Co4RhNiAl6 (Imm2)

Co4RhNiAl6 was derived from Rh5NiAl6 (Immm) by replacing 80% of the Rh by Co in an ordered pattern.

Our DFT code relaxed the cell in PBEsol, with our DFT code's soft PAW datasets, plane waves to 420 eV, Gaussian smearing of 0.1 eV. That geometry also served for r2SCAN (VASP). A copy was also relaxed with the hybrid HSE06 (our DFT code) and the machine-learned potential PET-OMat-S.

Computing times, on virtual CPUs of a shared AMD EPYC server
Method | k-points | One run
PBEsol (our DFT code) | 7×7×7 | 2.1 min on 1 CPU
r2SCAN (VASP) | 7×7×7 | not given
v2-sregTM (VASP) | 7×7×7 | not given
HSE06 (our DFT code) | 7×7×7 | 86 s on 16 CPUs
HISS (our DFT code) | 7×7×7 | 90 s on 16 CPUs
PET-OMat-S | n/a | under 1 s on 1 CPU
One run is the wall time to compute the 12-atom cell from scratch, at fixed geometry with those k-points, plus any analysis of its bands, orbitals and charges, which differs between methods.

HSE06 tends to make a metal's bands too wide and its moments too large, so a GGA is often nearer to measurement. The density of states is a broadened average over interpolated bands, and can be 20% or more from the value at the Fermi level itself. The spins were started parallel, and another order may lie lower. A review of the runs doubts the density of states from PBEsol (our DFT code), r2SCAN (VASP) and v2-sregTM (VASP), as the average over energy may be far from the value at the Fermi level itself, and can even change the other way.

The crystal is orthorhombic, Imm2 (No. 44), with a = 4.049 Å, b = 5.705 Å, c = 12.151 Å. Its sites are Al 4d (0, 0.252, 0.4968), 4d (0, 0.255, 0.8354), 4d (0, 0.242, 0.1679); Ni 2a (0, 0, 0.9994); Co 2b (0, 1/2, 0.0004), 2a (0, 0, 0.3349), 2b (0, 1/2, 0.3331), 2b (1/2, 0, 0.1664); Rh 2a (0, 0, 0.6657).

Property | Method and value
Formation energy (eV/atom) | PBEsol gives −0.682, PET-OMat-S gives −0.671
Spin moment per atom (μB) | PBEsol gives 0.06, HSE06 gives 0.33, r2SCAN gives 0.17
Volume per atom (Å³) | PBEsol gives 11.69, PET-OMat-S gives 12.04
Bulk modulus (GPa) | PET-OMat-S gives 171
Density of states within 0.4 eV of E_F (states/eV per atom) | PBEsol gives 0.51, HSE06 gives 0.29, r2SCAN gives 0.34

It has no band gap in PBEsol. It has none in HSE06 or HISS either.

At 0 K, PET-OMat-S finds no imaginary vibration in a supercell of 48 atoms. Its PBEsol energy of mixing from Rh5NiAl6 and Co5NiAl6 in the Immm structure is +10 meV/atom.